Trigonal TiAgAl2 from first principles

This crystal was derived from NiAgAl2 (R-3m; itself made from Al by substitution) by replacing Ni by Ti.

Structure relaxed by PBE in the program VASP. Relaxed separately: the machine-learned potential SevenNet-l3i5.

Computing times, on virtual CPUs of a shared server
Method | k-points | One run
PBE (VASP) | 14×14×14 | 3.8 min on 1 CPU
SevenNet-l3i5 | n/a | under 1 s on 1 CPU
One run is the wall time to compute the 4-atom cell from scratch, at fixed geometry with those k-points, plus any analysis of its bands, orbitals and charges, which differs between methods.

The plasma energy is the unscreened one, from the bands' slopes on the Fermi surface, which was sampled on a fine grid of its own, and not on the k-mesh. It is not the plasmon's energy, which is shifted by transitions between bands. Among metals that have been measured, Drude fits to optical data mostly come within 10% of such values for simple and noble metals. They are up to about 40% lower for transition metals and their compounds, and lower still for strongly correlated ones. The mean over directions is a root mean square, and can be far from the value in any one direction: here the values in the basal plane and along c differ by a factor of up to 1.6. The product ρλ of resistivity and mean free path follows from the Fermi surface alone, which was sampled on a fine grid of its own, and not on the k-mesh. It assumes one mean free path λ for all electrons, and gives neither ρ nor λ by itself. The smaller it is, the less resistivity a thin film's or wire's surfaces add. As a guide to real films it is rough: among metals that have been measured, fits to resistivity against thickness match it for some, and are larger for most, at times tenfold. The mean over directions is a harmonic one, and can be far from the value in any one direction: here the values in the basal plane and along c differ by a factor of up to 2.1.

The crystal is trigonal (R-3m). Its primitive cell in fractional coordinates:
a, b, c = 2.904, 2.904, 9.337 Å; α, β, γ = 98.94°, 98.94°, 60°
Al 0.2509 0.2509 0.7528
Al 0.7491 0.7491 0.2472
Ti 0 0 0
Ag 0.5 0.5 0.5

Method | Formation energy (eV/atom) | Volume per atom (Å³) | Drude plasma energy (mean over directions), in eV | Resistivity times mean free path, ρλ (mean over directions), in 10⁻¹⁶ Ω m²
PBE | −0.150 | 16.77 | 3.65 | 16.05
SevenNet-l3i5 | −0.212 | 17.03 | n/a | n/a

It has no band gap in PBE.

At 0 K, SevenNet-l3i5 finds almost no stiffness against one strain.